Relaxed structures: MnSeO4

In MnSeO4, the spins of the Mn atoms were started parallel, alternating in sign from one plane of Mn to the next, or absent. Indices refer to the conventional cell of the ordered crystal (Cmcm). The atoms, the lattice and the sizes of the moments relaxed in each state.

MnSeO4 (Cmcm), spins ferromagnetic, relaxed in PBEsol (VASP):
{"group": "Cmcm", "cell": {"a": 5.572, "b": 8.362, "c": 6.714}, "sites": [["Mn", "4a", 0, 0, 0], ["O", "8f", 0, 0.2428, 0.0439], ["O", "8g", 0.2482, 0.4702, 0.25], ["Se", "4c", 0, 0.3514, 0.25]]}

MnSeO4 (Cmcm), spins alternating (001) planes, relaxed in PBEsol (VASP):
{"group": "Cmcm", "cell": {"a": 5.589, "b": 8.369, "c": 6.611}, "sites": [["Mn", "4a", 0, 0, 0], ["O", "8f", 0, 0.2412, 0.0416], ["O", "8g", 0.2499, 0.03, 0.75], ["Se", "4c", 0, 0.3515, 0.25]]}

MnSeO4 (Cmcm), no spin, relaxed in PBEsol (VASP):
{"group": "Cmcm", "cell": {"a": 6.505, "b": 7.054, "c": 5.786}, "sites": [["Mn", "4a", 0, 0, 0], ["O", "8f", 0, 0.275, 0.0149], ["O", "8g", 0.1751, 0.0161, 0.75], ["Se", "4c", 0, 0.4193, 0.25]]}
